Relaxed structures: Hf4Zr3C7

In Hf4Zr3C7, one C atom in 21 (site 4 of 7) was replaced by B, N or Si. All runs used one cell of 42 atoms, in which the atoms and the lattice relaxed.

Hf4Zr3C7 (Cm), relaxed in r2SCAN:
{"group": "Cm", "cell": {"a": 5.722, "b": 3.303, "c": 18.972, "beta": 95.78}, "sites": [["C", "2a", 0.0707, 0, 0.2121], ["C", "2a", 0.1432, 0.5, 0.9295], ["C", "2a", 0.2144, 0, 0.6433], ["C", "2a", 0.2858, 0.5, 0.3574], ["C", "2a", 0.357, 0, 0.0709], ["C", "2a", 0.4295, 0.5, 0.7884], ["C", "2a", 0.4994, 0, 0.4983], ["Hf", "2a", 0.0001, 0, 0.0002], ["Hf", "2a", 0.1426, 0, 0.4279], ["Hf", "2a", 0.2139, 0.5, 0.1418], ["Hf", "2a", 0.2862, 0, 0.8587], ["Zr", "2a", 0.0719, 0.5, 0.7156], ["Zr", "2a", 0.357, 0.5, 0.5709], ["Zr", "2a", 0.4283, 0, 0.2849]]}

Hf4Zr3C7 (Cm), relaxed in PBEsol:
{"group": "Cm", "cell": {"a": 5.675, "b": 3.277, "c": 18.818, "beta": 95.77}, "sites": [["C", "2a", 0.0005, 0.5, 0.5016], ["C", "2a", 0.0706, 0, 0.2119], ["C", "2a", 0.143, 0.5, 0.929], ["C", "2a", 0.2142, 0, 0.6426], ["C", "2a", 0.2856, 0.5, 0.3567], ["C", "2a", 0.3568, 0, 0.0706], ["C", "2a", 0.4292, 0.5, 0.7877], ["Hf", "2a", 0.2138, 0.5, 0.1414], ["Hf", "2a", 0.2861, 0, 0.8582], ["Hf", "2a", 0.3574, 0.5, 0.5721], ["Hf", "2a", 0.4999, 0.5, 0.9998], ["Zr", "2a", 0.0717, 0.5, 0.7151], ["Zr", "2a", 0.143, 0, 0.429], ["Zr", "2a", 0.4281, 0, 0.2845]]}

B substituting for C (site 4 of 7) in Hf4Zr3C7 (Cm), 1 in 21, relaxed in r2SCAN:
42
Lattice="-4.9615 -2.8645 -0.0001 -4.9615 2.8645 -0.0003 1.6531 -0.9544 -18.9136" pbc="T T T"
Hf -4.962 -0.954 -18.909
Hf -1.655 -0.954 -18.909
Hf -3.309 1.909 -18.909
C -3.308 -1.909 -17.575
C -4.963 0.956 -17.575
C -1.654 0.955 -17.575
Hf -6.616 0.001 -16.24
Hf -3.309 0.001 -16.24
Hf -0.001 0 -16.24
C -4.962 -0.952 -14.911
C -1.653 -0.956 -14.911
C -3.31 1.909 -14.911
Zr -3.308 -1.909 -13.546
Zr -4.962 0.955 -13.535
Zr -1.655 0.955 -13.546
C -4.962 -2.858 -12.17
C -6.621 -0.003 -12.17
C -3.303 -0.003 -12.17
Hf -4.962 -0.992 -10.847
Hf -8.237 -0.936 -10.847
Hf -1.687 -0.936 -10.846
C -3.308 -1.909 -9.494
B -4.962 0.955 -9.484
C -1.654 0.955 -9.494
Zr -4.962 -2.832 -8.091
Zr -6.644 -0.016 -8.091
Zr -3.279 -0.016 -8.091
C -8.264 -0.951 -6.729
C -4.962 -0.961 -6.729
C -1.659 -0.952 -6.729
Zr -3.308 -1.91 -5.361
Zr -4.961 0.955 -5.368
Zr -1.654 0.955 -5.361
C -6.613 0.001 -3.992
C -3.31 0.001 -3.992
C 0 -0.003 -3.992
Hf -4.961 -0.954 -2.665
Hf -1.653 -0.955 -2.665
Hf -3.308 1.909 -2.665
C -3.308 -1.91 -1.329
C -4.961 0.955 -1.329
C -1.654 0.955 -1.329

B substituting for C (site 4 of 7) in Hf4Zr3C7 (Cm), 1 in 21, relaxed in PBEsol:
42
Lattice="-4.923 -2.8426 0.0002 -4.9228 2.8422 0.0003 1.6419 -0.948 -18.7546" pbc="T T T"
Hf -4.922 -0.948 -18.75
Hf -1.64 -0.948 -18.75
Hf -3.281 1.894 -18.75
C -3.281 -1.895 -17.426
C -4.922 0.947 -17.427
C -1.64 0.947 -17.426
Hf -6.563 0 -16.102
Hf -3.282 0 -16.102
Hf 0.001 -0.001 -16.103
C -4.922 -0.946 -14.781
C -1.638 -0.949 -14.782
C -3.283 1.893 -14.781
Zr -3.282 -1.895 -13.433
Zr -4.922 0.947 -13.421
Zr -1.64 0.947 -13.433
C -4.923 -2.837 -12.065
C -6.569 -0.003 -12.065
C -3.276 -0.003 -12.065
Hf -4.922 -0.987 -10.757
Hf -8.171 -0.929 -10.757
Hf -1.674 -0.928 -10.757
C -3.281 -1.895 -9.41
B -4.922 0.947 -9.401
C -1.641 0.947 -9.41
Zr -4.922 -2.808 -8.018
Zr -6.594 -0.018 -8.018
Zr -3.251 -0.018 -8.018
C -4.922 -0.954 -6.675
C -8.199 -0.945 -6.675
C -1.646 -0.945 -6.675
Zr -3.281 -1.895 -5.314
Zr -4.922 0.947 -5.323
Zr -1.64 0.947 -5.314
C -6.561 0.001 -3.963
C -3.284 0.001 -3.964
C 0.001 -0.003 -3.964
Hf -4.923 -0.947 -2.644
Hf -1.64 -0.948 -2.644
Hf -3.282 1.894 -2.644
C -3.282 -1.895 -1.32
C -4.923 0.947 -1.319
C -1.641 0.947 -1.32

N substituting for C (site 4 of 7) in Hf4Zr3C7 (Cm), 1 in 21, relaxed in r2SCAN:
42
Lattice="-4.9492 -2.858 0.0004 -4.9487 2.8571 0.0007 1.6517 -0.9536 -18.8576" pbc="T T T"
Hf -4.947 -0.954 -18.853
Hf -1.648 -0.954 -18.854
Hf 1.652 -0.953 -18.854
C -3.298 -1.907 -17.516
C -4.947 0.951 -17.516
C -1.648 0.951 -17.516
Hf -6.597 -0.001 -16.187
Hf -3.298 -0.001 -16.188
Hf 0.002 -0.001 -16.188
C -8.245 -0.953 -14.845
C -4.947 -0.956 -14.845
C -1.65 -0.952 -14.845
Zr -3.298 -1.906 -13.495
Zr -4.947 0.951 -13.491
Zr -1.648 0.952 -13.495
C -6.596 -0.001 -12.095
C -3.299 -0.001 -12.095
C 0.001 -0.002 -12.096
Hf -8.246 -0.954 -10.794
Hf -4.948 -0.955 -10.794
Hf -1.649 -0.953 -10.795
C -3.298 -1.906 -9.455
N -4.948 0.952 -9.469
C -1.648 0.952 -9.455
Zr -4.948 -2.855 -8.081
Zr -6.601 -0.003 -8.08
Zr -3.296 -0.002 -8.081
C -8.246 -0.953 -6.748
C -4.948 -0.955 -6.748
C -1.65 -0.952 -6.749
Zr -3.299 -1.906 -5.353
Zr -4.948 0.952 -5.359
Zr -1.649 0.952 -5.353
C -4.949 -2.856 -4.002
C -6.6 -0.002 -4.002
C -3.297 -0.002 -4.002
Hf -4.949 -0.953 -2.661
Hf -1.649 -0.953 -2.662
Hf -3.299 1.904 -2.661
C -3.299 -1.905 -1.332
C -4.949 0.952 -1.332
C -1.649 0.952 -1.332

N substituting for C (site 4 of 7) in Hf4Zr3C7 (Cm), 1 in 21, relaxed in PBEsol:
42
Lattice="-4.9106 -2.8364 -0.0001 -4.9095 2.8345 -0.0002 1.636 -0.9446 -18.7067" pbc="T T T"
Hf -4.911 -0.946 -18.703
Hf -1.637 -0.945 -18.703
Hf 1.636 -0.945 -18.703
C -3.274 -1.891 -17.377
C -4.911 0.945 -17.376
C -1.637 0.945 -17.377
Hf -6.547 -0.001 -16.056
Hf -3.274 0 -16.056
Hf -0.001 0 -16.056
C -8.183 -0.946 -14.726
C -4.911 -0.948 -14.726
C -1.639 -0.944 -14.725
Zr -3.274 -1.891 -13.383
Zr -4.91 0.945 -13.381
Zr -1.637 0.945 -13.383
C -6.547 -0.001 -12.003
C -3.274 0 -12.003
C 0 0 -12.003
Hf -4.91 -0.943 -10.705
Hf -1.635 -0.947 -10.705
Hf -3.276 1.888 -10.705
C -3.274 -1.891 -9.378
N -4.91 0.944 -9.388
C -1.637 0.945 -9.378
Zr -6.547 -0.001 -8.019
Zr -3.273 -0.001 -8.019
Zr 0 0 -8.019
C -4.91 -0.946 -6.692
C -1.637 -0.945 -6.693
C -3.273 1.89 -6.692
Zr -3.274 -1.891 -5.316
Zr -4.91 0.944 -5.32
Zr -1.636 0.945 -5.316
C -4.911 -2.834 -3.973
C -6.549 -0.002 -3.973
C -3.271 -0.002 -3.973
Hf -4.91 -0.946 -2.644
Hf -1.636 -0.946 -2.644
Hf -3.273 1.889 -2.644
C -3.274 -1.891 -1.322
C -4.91 0.944 -1.323
C -1.636 0.945 -1.322

Si substituting for C (site 4 of 7) in Hf4Zr3C7 (Cm), 1 in 21, relaxed in r2SCAN:
42
Lattice="-4.9887 -2.8803 0.0002 -4.9886 2.8802 0.0005 1.6642 -0.9608 -19.0244" pbc="T T T"
Hf -3.324 -3.841 -19.02
Hf -4.988 -0.962 -19.02
Hf -1.662 -0.961 -19.02
C -3.325 -1.92 -17.687
C -4.987 0.959 -17.685
C -1.662 0.959 -17.687
Hf -6.649 0 -16.362
Hf -3.326 0 -16.363
Hf 0.001 -0.002 -16.363
C -4.988 -0.959 -15.025
C -1.66 -0.962 -15.025
C -3.327 1.919 -15.025
Zr -3.325 -1.921 -13.685
Zr -4.988 0.96 -13.66
Zr -1.662 0.959 -13.685
C -6.644 0.003 -12.289
C -3.331 0.003 -12.29
C 0.001 -0.008 -12.289
Hf -4.988 -1.088 -10.986
Hf -8.203 -0.897 -10.985
Hf -1.772 -0.897 -10.986
C -3.325 -1.921 -9.553
C -1.662 0.96 -9.553
Si -4.988 0.96 -9.536
Zr -4.988 -2.767 -8.058
Zr -6.749 -0.057 -8.058
Zr -3.227 -0.057 -8.058
C -4.988 -0.954 -6.72
C -1.657 -0.963 -6.719
C -3.331 1.917 -6.72
Zr -3.325 -1.92 -5.335
Zr -4.988 0.96 -5.35
Zr -1.662 0.96 -5.335
C -6.648 0.001 -3.988
C -3.329 0.002 -3.987
C 0.001 -0.003 -3.988
Hf -4.988 -0.959 -2.654
Hf -1.662 -0.961 -2.653
Hf -3.326 1.919 -2.654
C -3.325 -1.92 -1.327
C -4.989 0.96 -1.328
C -1.663 0.959 -1.327
